Hg5S2Se3 (Cm)

Hg5S2Se3 was built from Cd5S2Se3 (Cm; itself made from CdSe by substitution) by replacing Cd by Hg.

Method
VASP relaxed the cell in r2SCAN, with PBE PAW potentials (S, Se, Hg), a 450 eV cutoff, Gaussian smearing of 0.02 eV. A copy was also relaxed with PBEsol (VASP) and the machine-learned potential PET-MAD-S 1.6.

Computing times, on virtual CPUs of a shared Intel Xeon server
Method | k-points | One run
r2SCAN (VASP) | 6×6×6 | not given
r2SCAN (GPAW) | 6×6×6 | 19 min on 8 CPUs
PBEsol (VASP) | 6×6×6 | not given
CAM-B3LYP (VASP) | 3×3×3 | not given
HSE06 (VASP) | 3×3×3 | not given
PET-MAD-S 1.6 | n/a | under 1 s on 1 CPU
One run is the wall time to compute the 10-atom cell from scratch, at fixed geometry with those k-points, plus any analysis of its bands, orbitals and charges, which differs between methods.

The formation energy's elemental references include the S8 molecule.

Structure
data_Hg5S2Se3
_symmetry_space_group_name_H-M 'Cm'
_symmetry_Int_Tables_number 8
_cell_length_a 14.292
_cell_length_b 4.308
_cell_length_c 10.546
_cell_angle_alpha 90
_cell_angle_beta 119.62
_cell_angle_gamma 90
loop_
_atom_site_label
_atom_site_fract_x
_atom_site_fract_y
_atom_site_fract_z
S1 0.6043 0 0.6534
S2 0.3991 0 0.8479
Se1 0.9978 0 0.2491
Se2 0.1944 0 0.0409
Se3 0.8037 0 0.458
Hg1 0.9916 0 0.9916
Hg2 0.6001 0 0.4061
Hg3 0.2027 0 0.7919
Hg4 0.7946 0 0.1998
Hg5 0.4116 0 0.6113

Properties
Property | Method and value
Formation energy (eV/atom) | r2SCAN gives −0.219, PBEsol gives −0.186, PET-MAD-S 1.6 gives −0.242
Volume per atom (Å³) | r2SCAN gives 28.22, PBEsol gives 27.56, PET-MAD-S 1.6 gives 28.27
Bulk modulus (GPa) | PET-MAD-S 1.6 gives 49

It has no band gap in r2SCAN. In GPAW, r2SCAN gives a formation energy of −0.269 eV/atom.

Stability
At 0 K, PET-MAD-S 1.6 finds no imaginary vibration in a supercell of 80 atoms.